HgBiO2 (P4mm)

HgBiO2 was derived from AuBiO2 (P4mm; itself made from SnO by substitution) by replacing Au by Hg.

How was it computed?
The geometry is from PBE+D3(BJ) (ABINIT, 40 Ha cutoff) under symmetry constraints.

Computing times, on virtual CPUs of a shared server
Method | k-points | One run
PBE+D3(BJ) (ABINIT) | 9×9×10 | 2.5 min on 6 CPUs
r2SCAN (VASP) | 9×9×10 | not given
One run is the wall time to compute the 4-atom cell from scratch, at fixed geometry with those k-points, plus any analysis of its bands, orbitals and charges, which differs between methods.

A machine-learned potential finds that this structure, once disturbed, distorts and gains at least 73 meV per atom. The density of states is a broadened average over interpolated bands, and can be 20% or more from the value at the Fermi level itself. The Fermi velocity is from interpolated bands, which at times puts it 10 to 20% too low.

Where are the atoms?
data_HgBiO2
_symmetry_space_group_name_H-M 'P4mm'
_symmetry_Int_Tables_number 99
_cell_length_a 3.987
_cell_length_b 3.987
_cell_length_c 4.512
_cell_angle_alpha 90
_cell_angle_beta 90
_cell_angle_gamma 90
loop_
_atom_site_label
_atom_site_fract_x
_atom_site_fract_y
_atom_site_fract_z
O1 0 0.5 0.0158
Hg1 0.5 0.5 0.7186
Bi1 0 0 0.2498

What does the calculation predict?
Method | Formation energy (eV/atom) | Volume per atom (Å³) | Density of states at E_F (states/eV per atom) | Mean Fermi velocity (10⁵ m/s)
PBE+D3(BJ) | −0.516 | 17.94 | 1.01 | 1.6

It has no band gap in PBE+D3(BJ), and the states at the Fermi level are mainly O p and Hg s.